CeIrCoSi2 (C2)

CeIrCoSi2 was built from LaIrCoSi2 (I-4m2) by replacing La by Ce, then rearranging the Co and Ir atoms into a pattern of space group C2.

PBEsol: plane-wave DFT (VASP), gave the structure
MACE-MPA-0: machine-learned potential, relaxed for itself

Computing times, on virtual CPUs of a shared AMD EPYC server
Method | k-points | One run
PBEsol (VASP) | 6×6×6 | 32 min on 16 CPUs
MACE-MPA-0 | n/a | under 1 s on 1 CPU
One run is the wall time to compute the 15-atom cell from scratch, at fixed geometry with those k-points, plus any analysis of its bands, orbitals and charges, which differs between methods.

The spins were started parallel, and another order may lie lower.

{"space_group": "C2 (No. 5)", "abc_angstrom": [5.65, 16.851, 5.686], "angles": [90, 119.79, 90], "sites": [["Si", "4c", 0.1365, 0.4964, 0.2555], ["Si", "4c", 0.1156, 0.1639, 0.2472], ["Si", "4c", 0.1261, 0.8398, 0.2524], ["Co", "2b", 0, 0.418, 0.5], ["Co", "2b", 0, 0.0814, 0.5], ["Ir", "2b", 0, 0.7511, 0.5], ["Ce", "2a", 0, 0.9994, 0], ["Ce", "2a", 0, 0.6658, 0], ["Ce", "2a", 0, 0.3347, 0], ["Co", "2b", 0, 0.9172, 0.5], ["Ir", "2b", 0, 0.5808, 0.5], ["Ir", "2b", 0, 0.2516, 0.5]]}

At 0 K, MACE-MPA-0 finds no imaginary vibration in a supercell of 60 atoms.

Property | Method and value
Formation energy (eV/atom) | PBEsol gives −0.927, MACE-MPA-0 gives −0.910
Spin moment per atom (μB) | PBEsol gives 0.08
Volume per atom (Å³) | PBEsol gives 15.66, MACE-MPA-0 gives 16.20
Bulk modulus (GPa) | MACE-MPA-0 gives 143

It has no band gap in PBEsol, and the states at the Fermi level are mainly Ce f.